Relaxed structures: MnFePt2Ni4

Biaxial strain was applied to MnFePt2Ni4 in the (001) plane. Positive strain is tensile. Indices refer to the conventional cell of the ordered crystal (Pmm2). On the tetragonal axes of the simpler crystal in which Ni and Pt aren't told apart, (001) is of the type {001}. The atoms and the rest of the lattice relaxed, so that the only stress is the imposed one.

MnFePt2Ni4 (Pmm2), spin-polarized, relaxed in PBEsol (VASP):
{"group": "Pmm2", "cell": {"a": 3.623, "b": 3.667, "c": 7.269}, "sites": [["Fe", "1a", 0, 0, 0.489], ["Mn", "1a", 0, 0, 0.0104], ["Ni", "1b", 0, 0.5, 0.2437], ["Ni", "1b", 0, 0.5, 0.7549], ["Ni", "1c", 0.5, 0, 0.2447], ["Ni", "1d", 0.5, 0.5, 0.0088], ["Pt", "1c", 0.5, 0, 0.7593], ["Pt", "1d", 0.5, 0.5, 0.4893]]}

MnFePt2Ni4 (Pmm2), -1.6% biaxial strain in the (001) plane, spin-polarized, relaxed in PBEsol (VASP):
{"group": "Pmm2", "cell": {"a": 3.565, "b": 3.608, "c": 7.406}, "sites": [["Fe", "1a", 0, 0, 0.4891], ["Mn", "1a", 0, 0, 0.0103], ["Ni", "1b", 0, 0.5, 0.2437], ["Ni", "1b", 0, 0.5, 0.7552], ["Ni", "1c", 0.5, 0, 0.2445], ["Ni", "1d", 0.5, 0.5, 0.0086], ["Pt", "1c", 0.5, 0, 0.7591], ["Pt", "1d", 0.5, 0.5, 0.4895]]}

MnFePt2Ni4 (Pmm2), -0.8% biaxial strain in the (001) plane, spin-polarized, relaxed in PBEsol (VASP):
{"group": "Pmm2", "cell": {"a": 3.594, "b": 3.638, "c": 7.337}, "sites": [["Fe", "1a", 0, 0, 0.4891], ["Mn", "1a", 0, 0, 0.0104], ["Ni", "1b", 0, 0.5, 0.2437], ["Ni", "1b", 0, 0.5, 0.755], ["Ni", "1c", 0.5, 0, 0.2446], ["Ni", "1d", 0.5, 0.5, 0.0087], ["Pt", "1c", 0.5, 0, 0.7592], ["Pt", "1d", 0.5, 0.5, 0.4894]]}

MnFePt2Ni4 (Pmm2), +0.8% biaxial strain in the (001) plane, spin-polarized, relaxed in PBEsol (VASP):
{"group": "Pmm2", "cell": {"a": 3.652, "b": 3.696, "c": 7.202}, "sites": [["Fe", "1a", 0, 0, 0.4888], ["Mn", "1a", 0, 0, 0.0105], ["Ni", "1b", 0, 0.5, 0.2436], ["Ni", "1b", 0, 0.5, 0.7548], ["Ni", "1c", 0.5, 0, 0.2447], ["Ni", "1d", 0.5, 0.5, 0.0089], ["Pt", "1c", 0.5, 0, 0.7594], ["Pt", "1d", 0.5, 0.5, 0.4892]]}

MnFePt2Ni4 (Pmm2), +1.6% biaxial strain in the (001) plane, spin-polarized, relaxed in PBEsol (VASP):
{"group": "Pmm2", "cell": {"a": 3.681, "b": 3.726, "c": 7.133}, "sites": [["Fe", "1a", 0, 0, 0.4886], ["Mn", "1a", 0, 0, 0.0107], ["Ni", "1b", 0, 0.5, 0.2435], ["Ni", "1b", 0, 0.5, 0.7548], ["Ni", "1c", 0.5, 0, 0.2447], ["Ni", "1d", 0.5, 0.5, 0.0091], ["Pt", "1c", 0.5, 0, 0.7595], ["Pt", "1d", 0.5, 0.5, 0.489]]}

MnFePt2Ni4 (Pmm2), +1.6% biaxial strain in the (001) plane, other dimensions held, spin-polarized, relaxed in PBEsol (VASP):
{"group": "Pmm2", "cell": {"a": 3.681, "b": 3.726, "c": 7.269}, "sites": [["Fe", "1a", 0, 0, 0.4893], ["Mn", "1a", 0, 0, 0.0101], ["Ni", "1b", 0, 0.5, 0.2443], ["Ni", "1b", 0, 0.5, 0.7539], ["Ni", "1c", 0.5, 0, 0.2455], ["Ni", "1d", 0.5, 0.5, 0.0086], ["Pt", "1c", 0.5, 0, 0.759], ["Pt", "1d", 0.5, 0.5, 0.4893]]}
